Relaxed structures: V3Pt

In V3Pt, one Pt atom in 8 was replaced by Cr or W. All runs used one cell of 32 atoms, in which the atoms and the lattice relaxed.

Cr substituting for Pt in V3Pt (Pm-3n), 1 in 8, relaxed in r2SCAN (our DFT code):
{"group": "Im-3", "cell": {"a": 9.541}, "sites": [["Cr", "2a", 0, 0, 0], ["Pt", "6b", 0, 0, 0.5], ["Pt", "8c", 0.25, 0.25, 0.25], ["V", "24g", 0, 0.1239, 0.2439], ["V", "24g", 0, 0.3755, 0.2504]]}

Cr substituting for Pt in V3Pt (Pm-3n), 1 in 8, relaxed in PBEsol (our DFT code):
{"group": "Im-3", "cell": {"a": 9.483}, "sites": [["Cr", "2a", 0, 0, 0], ["Pt", "6b", 0, 0, 0.5], ["Pt", "8c", 0.25, 0.25, 0.25], ["V", "24g", 0, 0.1236, 0.2442], ["V", "24g", 0, 0.3754, 0.2504]]}

Cr substituting for Pt in V3Pt (Pm-3n), 1 in 8, relaxed in vdW-DF2 (VASP):
{"group": "Im-3", "cell": {"a": 9.781}, "sites": [["Cr", "2a", 0, 0, 0], ["Pt", "6b", 0, 0, 0.5], ["Pt", "8c", 0.25, 0.25, 0.25], ["V", "24g", 0, 0.1234, 0.2426], ["V", "24g", 0, 0.3754, 0.2506]]}

Cr substituting for Pt in V3Pt (Pm-3n), 1 in 8, relaxed in r2SCAN+rVV10 (our DFT code):
{"group": "Im-3", "cell": {"a": 9.516}, "sites": [["Cr", "2a", 0, 0, 0], ["Pt", "6b", 0, 0, 0.5], ["Pt", "8c", 0.25, 0.25, 0.25], ["V", "24g", 0, 0.1239, 0.2441], ["V", "24g", 0, 0.3755, 0.2504]]}

Cr substituting for Pt in V3Pt (Pm-3n), 1 in 8, relaxed in HSE06 (our DFT code):
{"group": "Im-3", "cell": {"a": 9.496}, "sites": [["Cr", "2a", 0, 0, 0], ["Pt", "6b", 0, 0, 0.5], ["Pt", "8c", 0.25, 0.25, 0.25], ["V", "24g", 0, 0.1245, 0.2425], ["V", "24g", 0, 0.3762, 0.2502]]}

W substituting for Pt in V3Pt (Pm-3n), 1 in 8, relaxed in r2SCAN (our DFT code):
{"group": "Im-3", "cell": {"a": 9.579}, "sites": [["Pt", "6b", 0, 0, 0.5], ["Pt", "8c", 0.25, 0.25, 0.25], ["V", "24g", 0, 0.126, 0.2485], ["V", "24g", 0, 0.3758, 0.2507], ["W", "2a", 0, 0, 0]]}
